Relaxed structures: Na2FeSe2

In Na2FeSe2, one Fe atom in 6 was replaced by Al, Cu or Ga. All runs used one cell of 30 atoms, in which the atoms and the lattice relaxed.

Na2FeSe2 (Ibam), spin-polarized, not the ground state, relaxed in HSE06:
{"group": "Ibam", "cell": {"a": 6.747, "b": 11.998, "c": 5.758}, "sites": [["Fe", "4a", 0, 0, 0.25], ["Na", "8j", 0.1566, 0.3575, 0.5], ["Se", "8j", 0.2168, 0.1146, 0.5]]}

Na2FeSe2 (Ibam), spin-polarized, not the ground state, relaxed in PBEsol:
{"group": "Ibam", "cell": {"a": 6.533, "b": 12.01, "c": 5.738}, "sites": [["Fe", "4b", 0, 0.5, 0.25], ["Na", "8j", 0.1667, 0.1431, 0], ["Se", "8j", 0.2141, 0.3865, 0]]}

Na2FeSe2 (Ibam), spin-polarized, not the ground state, relaxed in r2SCAN:
{"group": "Ibam", "cell": {"a": 6.644, "b": 11.995, "c": 5.776}, "sites": [["Fe", "4b", 0, 0.5, 0.25], ["Na", "8j", 0.1614, 0.1428, 0], ["Se", "8j", 0.2168, 0.3857, 0]]}

Na2FeSe2 (Ibam), spin-polarized, not the ground state, relaxed in r2SCAN+rVV10:
{"group": "Ibam", "cell": {"a": 6.599, "b": 11.924, "c": 5.742}, "sites": [["Fe", "4b", 0, 0.5, 0.25], ["Na", "8j", 0.1616, 0.1427, 0], ["Se", "8j", 0.218, 0.385, 0]]}

Al substituting for Fe in Na2FeSe2 (Ibam), 1 in 6, spin-polarized, not the ground state, relaxed in HSE06:
{"group": "C2", "cell": {"a": 9.004, "b": 11.846, "c": 13.723, "beta": 102.33}, "sites": [["Al", "2a", 0, 0.7482, 0], ["Fe", "2b", 0, 0.2521, 0.5], ["Fe", "4c", 0.1544, 0.2506, 0.3419], ["Fe", "4c", 0.1834, 0.7492, 0.8214], ["Na", "4c", 0.0075, 0.3883, 0.1418], ["Na", "4c", 0.028, 0.61, 0.6294], ["Na", "4c", 0.1347, 0.8948, 0.2058], ["Na", "4c", 0.1517, 0.1109, 0.6968], ["Na", "4c", 0.1856, 0.1038, 0.9748], ["Na", "4c", 0.1878, 0.8926, 0.4697], ["Se", "4c", 0.0501, 0.6366, 0.1479], ["Se", "4c", 0.0698, 0.3677, 0.6568], ["Se", "4c", 0.0922, 0.1367, 0.1779], ["Se", "4c", 0.1103, 0.8652, 0.6746], ["Se", "4c", 0.2179, 0.8577, 0.9888], ["Se", "4c", 0.2295, 0.1359, 0.4926]]}

Al substituting for Fe in Na2FeSe2 (Ibam), 1 in 6, spin-polarized, not the ground state, relaxed in PBEsol:
{"group": "C2", "cell": {"a": 8.769, "b": 11.909, "c": 13.402, "beta": 102.66}, "sites": [["Al", "2a", 0, 0.7489, 0], ["Fe", "2b", 0, 0.2518, 0.5], ["Fe", "4c", 0.1623, 0.2502, 0.3357], ["Fe", "4c", 0.1824, 0.7491, 0.821], ["Na", "4c", 0.0203, 0.3896, 0.142], ["Na", "4c", 0.0308, 0.6096, 0.6347], ["Na", "4c", 0.1332, 0.8934, 0.2033], ["Na", "4c", 0.1447, 0.1101, 0.6943], ["Na", "4c", 0.1903, 0.1026, 0.9782], ["Na", "4c", 0.1953, 0.8948, 0.4728], ["Se", "4c", 0.0496, 0.6372, 0.1514], ["Se", "4c", 0.0619, 0.3654, 0.6541], ["Se", "4c", 0.0948, 0.1351, 0.1808], ["Se", "4c", 0.1115, 0.8659, 0.6739], ["Se", "4c", 0.2226, 0.858, 0.9865], ["Se", "4c", 0.2259, 0.1387, 0.4901]]}

Al substituting for Fe in Na2FeSe2 (Ibam), 1 in 6, spin-polarized, not the ground state, relaxed in r2SCAN:
{"group": "C2", "cell": {"a": 8.87, "b": 11.918, "c": 13.518, "beta": 102.32}, "sites": [["Al", "2a", 0, 0.7482, 0], ["Fe", "2b", 0, 0.2519, 0.5], ["Fe", "4c", 0.1611, 0.2503, 0.3364], ["Fe", "4c", 0.1842, 0.7494, 0.8197], ["Na", "4c", 0.0171, 0.3892, 0.1397], ["Na", "4c", 0.0283, 0.6098, 0.6347], ["Na", "4c", 0.1339, 0.8932, 0.2028], ["Na", "4c", 0.1497, 0.1102, 0.6977], ["Na", "4c", 0.1898, 0.1028, 0.9773], ["Na", "4c", 0.191, 0.8949, 0.4711], ["Se", "4c", 0.0515, 0.636, 0.1494], ["Se", "4c", 0.0651, 0.3666, 0.6553], ["Se", "4c", 0.0918, 0.1344, 0.1794], ["Se", "4c", 0.1094, 0.867, 0.6728], ["Se", "4c", 0.2204, 0.8582, 0.9892], ["Se", "4c", 0.2282, 0.1378, 0.4914]]}

Al substituting for Fe in Na2FeSe2 (Ibam), 1 in 6, spin-polarized, not the ground state, relaxed in r2SCAN+rVV10:
{"group": "C2", "cell": {"a": 8.807, "b": 11.858, "c": 13.417, "beta": 102.22}, "sites": [["Al", "2a", 0, 0.7483, 0], ["Fe", "2b", 0, 0.2516, 0.5], ["Fe", "4c", 0.1616, 0.2507, 0.3362], ["Fe", "4c", 0.1835, 0.7493, 0.8202], ["Na", "4c", 0.0184, 0.3891, 0.1391], ["Na", "4c", 0.0279, 0.6101, 0.6352], ["Na", "4c", 0.135, 0.893, 0.2025], ["Na", "4c", 0.1493, 0.1103, 0.6975], ["Na", "4c", 0.1898, 0.1029, 0.9771], ["Na", "4c", 0.1913, 0.8948, 0.471], ["Se", "4c", 0.053, 0.635, 0.15], ["Se", "4c", 0.0652, 0.3674, 0.6557], ["Se", "4c", 0.0917, 0.1336, 0.1791], ["Se", "4c", 0.1083, 0.8678, 0.6727], ["Se", "4c", 0.2216, 0.8591, 0.9898], ["Se", "4c", 0.229, 0.137, 0.4917]]}

Cu substituting for Fe in Na2FeSe2 (Ibam), 1 in 6, spin-polarized, not the ground state, relaxed in HSE06:
{"group": "C2", "cell": {"a": 8.933, "b": 11.909, "c": 13.561, "beta": 101.65}, "sites": [["Cu", "2a", 0, 0.7496, 0], ["Fe", "2b", 0, 0.2494, 0.5], ["Fe", "4c", 0.1632, 0.2499, 0.333], ["Fe", "4c", 0.1667, 0.7502, 0.8364], ["Na", "4c", 0.0182, 0.394, 0.1316], ["Na", "4c", 0.0228, 0.6078, 0.6379], ["Na", "4c", 0.1354, 0.8894, 0.1858], ["Na", "4c", 0.1525, 0.1057, 0.7013], ["Na", "4c", 0.1828, 0.8917, 0.4657], ["Na", "4c", 0.2001, 0.1119, 0.9688], ["Se", "4c", 0.0571, 0.6351, 0.1592], ["Se", "4c", 0.0655, 0.3626, 0.6523], ["Se", "4c", 0.0999, 0.1363, 0.1813], ["Se", "4c", 0.1119, 0.863, 0.674], ["Se", "4c", 0.2239, 0.136, 0.4899], ["Se", "4c", 0.2294, 0.8669, 0.9861]]}

Cu substituting for Fe in Na2FeSe2 (Ibam), 1 in 6, spin-polarized, not the ground state, relaxed in PBEsol:
{"group": "C2", "cell": {"a": 8.689, "b": 11.987, "c": 13.205, "beta": 101.79}, "sites": [["Cu", "2a", 0, 0.7505, 0], ["Fe", "2b", 0, 0.2496, 0.5], ["Fe", "4c", 0.166, 0.2497, 0.3323], ["Fe", "4c", 0.1677, 0.7502, 0.8334], ["Na", "4c", 0.0227, 0.3933, 0.1376], ["Na", "4c", 0.0281, 0.6054, 0.6378], ["Na", "4c", 0.1342, 0.8912, 0.1889], ["Na", "4c", 0.1425, 0.1076, 0.6952], ["Na", "4c", 0.1936, 0.8923, 0.4709], ["Na", "4c", 0.2012, 0.1102, 0.9721], ["Se", "4c", 0.0539, 0.636, 0.1565], ["Se", "4c", 0.0615, 0.3622, 0.6554], ["Se", "4c", 0.1051, 0.1362, 0.1783], ["Se", "4c", 0.1088, 0.864, 0.678], ["Se", "4c", 0.2256, 0.1359, 0.4873], ["Se", "4c", 0.2261, 0.8657, 0.9837]]}

Cu substituting for Fe in Na2FeSe2 (Ibam), 1 in 6, spin-polarized, not the ground state, relaxed in r2SCAN:
{"group": "C2", "cell": {"a": 8.79, "b": 11.979, "c": 13.333, "beta": 101.48}, "sites": [["Cu", "2a", 0, 0.7507, 0], ["Fe", "2b", 0, 0.2493, 0.5], ["Fe", "4c", 0.1651, 0.2497, 0.3324], ["Fe", "4c", 0.1691, 0.7503, 0.833], ["Na", "4c", 0.0191, 0.3941, 0.1355], ["Na", "4c", 0.0253, 0.6051, 0.6367], ["Na", "4c", 0.1351, 0.8904, 0.1883], ["Na", "4c", 0.1476, 0.1079, 0.6974], ["Na", "4c", 0.19, 0.892, 0.4686], ["Na", "4c", 0.2009, 0.1106, 0.9711], ["Se", "4c", 0.0544, 0.636, 0.1575], ["Se", "4c", 0.0644, 0.3625, 0.6563], ["Se", "4c", 0.1021, 0.1355, 0.1777], ["Se", "4c", 0.1085, 0.8649, 0.6767], ["Se", "4c", 0.2275, 0.1351, 0.4882], ["Se", "4c", 0.2278, 0.866, 0.9843]]}

Cu substituting for Fe in Na2FeSe2 (Ibam), 1 in 6, spin-polarized, not the ground state, relaxed in r2SCAN+rVV10:
{"group": "C2", "cell": {"a": 8.733, "b": 11.906, "c": 13.248, "beta": 101.51}, "sites": [["Cu", "2a", 0, 0.7507, 0], ["Fe", "2b", 0, 0.2493, 0.5], ["Fe", "4c", 0.1652, 0.2498, 0.3322], ["Fe", "4c", 0.1691, 0.7503, 0.8329], ["Na", "4c", 0.0191, 0.3938, 0.1356], ["Na", "4c", 0.0253, 0.6053, 0.6366], ["Na", "4c", 0.1355, 0.8902, 0.1887], ["Na", "4c", 0.1473, 0.108, 0.6973], ["Na", "4c", 0.1903, 0.8918, 0.4689], ["Na", "4c", 0.2007, 0.1108, 0.9711], ["Se", "4c", 0.0552, 0.6353, 0.1577], ["Se", "4c", 0.0652, 0.3633, 0.6568], ["Se", "4c", 0.1013, 0.1347, 0.1772], ["Se", "4c", 0.1073, 0.8656, 0.6763], ["Se", "4c", 0.2282, 0.8668, 0.9846], ["Se", "4c", 0.2283, 0.1344, 0.4885]]}

Ga substituting for Fe in Na2FeSe2 (Ibam), 1 in 6, spin-polarized, not the ground state, relaxed in HSE06:
{"group": "C2", "cell": {"a": 9.027, "b": 11.821, "c": 13.821, "beta": 103.07}, "sites": [["Fe", "2b", 0, 0.2521, 0.5], ["Fe", "4c", 0.1511, 0.2503, 0.3429], ["Fe", "4c", 0.189, 0.7491, 0.8187], ["Ga", "2a", 0, 0.7489, 0], ["Na", "4c", 0.0016, 0.3883, 0.1434], ["Na", "4c", 0.0307, 0.6099, 0.6278], ["Na", "4c", 0.1272, 0.8938, 0.2065], ["Na", "4c", 0.1559, 0.111, 0.6974], ["Na", "4c", 0.1869, 0.8924, 0.4694], ["Na", "4c", 0.1882, 0.1047, 0.978], ["Se", "4c", 0.0437, 0.6372, 0.1497], ["Se", "4c", 0.0732, 0.3675, 0.6567], ["Se", "4c", 0.0871, 0.1363, 0.1789], ["Se", "4c", 0.1139, 0.8654, 0.6727], ["Se", "4c", 0.2194, 0.8578, 0.985], ["Se", "4c", 0.2292, 0.1358, 0.493]]}

Ga substituting for Fe in Na2FeSe2 (Ibam), 1 in 6, spin-polarized, not the ground state, relaxed in PBEsol:
{"group": "C2", "cell": {"a": 8.795, "b": 11.885, "c": 13.594, "beta": 104.46}, "sites": [["Fe", "2b", 0, 0.2513, 0.5], ["Fe", "4c", 0.155, 0.2495, 0.3371], ["Fe", "4c", 0.1942, 0.749, 0.816], ["Ga", "2a", 0, 0.7509, 0], ["Na", "4c", 0.0086, 0.3908, 0.1451], ["Na", "4c", 0.037, 0.6082, 0.6314], ["Na", "4c", 0.116, 0.8929, 0.2054], ["Na", "4c", 0.1536, 0.1104, 0.6949], ["Na", "4c", 0.1947, 0.8941, 0.4723], ["Na", "4c", 0.1956, 0.1031, 0.9863], ["Se", "4c", 0.0328, 0.64, 0.1542], ["Se", "4c", 0.0695, 0.3642, 0.6542], ["Se", "4c", 0.0832, 0.1348, 0.1821], ["Se", "4c", 0.1198, 0.8662, 0.6706], ["Se", "4c", 0.224, 0.8575, 0.9768], ["Se", "4c", 0.2247, 0.1381, 0.4904]]}

Ga substituting for Fe in Na2FeSe2 (Ibam), 1 in 6, spin-polarized, not the ground state, relaxed in r2SCAN:
{"group": "C2", "cell": {"a": 8.895, "b": 11.899, "c": 13.652, "beta": 103.55}, "sites": [["Fe", "2b", 0, 0.2516, 0.5], ["Fe", "4c", 0.1559, 0.2501, 0.3375], ["Fe", "4c", 0.1936, 0.7493, 0.8155], ["Ga", "2a", 0, 0.7492, 0], ["Na", "4c", 0.0089, 0.3897, 0.1418], ["Na", "4c", 0.0328, 0.6093, 0.6325], ["Na", "4c", 0.1215, 0.8922, 0.2021], ["Na", "4c", 0.1562, 0.1105, 0.6985], ["Na", "4c", 0.1899, 0.8947, 0.4703], ["Na", "4c", 0.195, 0.1037, 0.9826], ["Se", "4c", 0.0402, 0.6373, 0.1516], ["Se", "4c", 0.0707, 0.3659, 0.6554], ["Se", "4c", 0.0832, 0.1339, 0.1805], ["Se", "4c", 0.1153, 0.8676, 0.6703], ["Se", "4c", 0.2215, 0.8579, 0.9832], ["Se", "4c", 0.2276, 0.1376, 0.4919]]}

Ga substituting for Fe in Na2FeSe2 (Ibam), 1 in 6, spin-polarized, not the ground state, relaxed in r2SCAN+rVV10:
{"group": "C2", "cell": {"a": 8.831, "b": 11.837, "c": 13.55, "beta": 103.47}, "sites": [["Fe", "2b", 0, 0.2519, 0.5], ["Fe", "4c", 0.1563, 0.2501, 0.3374], ["Fe", "4c", 0.1928, 0.7492, 0.8157], ["Ga", "2a", 0, 0.7492, 0], ["Na", "4c", 0.0107, 0.3895, 0.1413], ["Na", "4c", 0.0324, 0.6095, 0.6329], ["Na", "4c", 0.1228, 0.8919, 0.2013], ["Na", "4c", 0.1555, 0.1106, 0.6982], ["Na", "4c", 0.1902, 0.8945, 0.47], ["Na", "4c", 0.1955, 0.104, 0.9823], ["Se", "4c", 0.0418, 0.6363, 0.1519], ["Se", "4c", 0.071, 0.3668, 0.6559], ["Se", "4c", 0.083, 0.1331, 0.1801], ["Se", "4c", 0.1141, 0.8683, 0.6701], ["Se", "4c", 0.2225, 0.8588, 0.9838], ["Se", "4c", 0.2283, 0.1369, 0.4922]]}
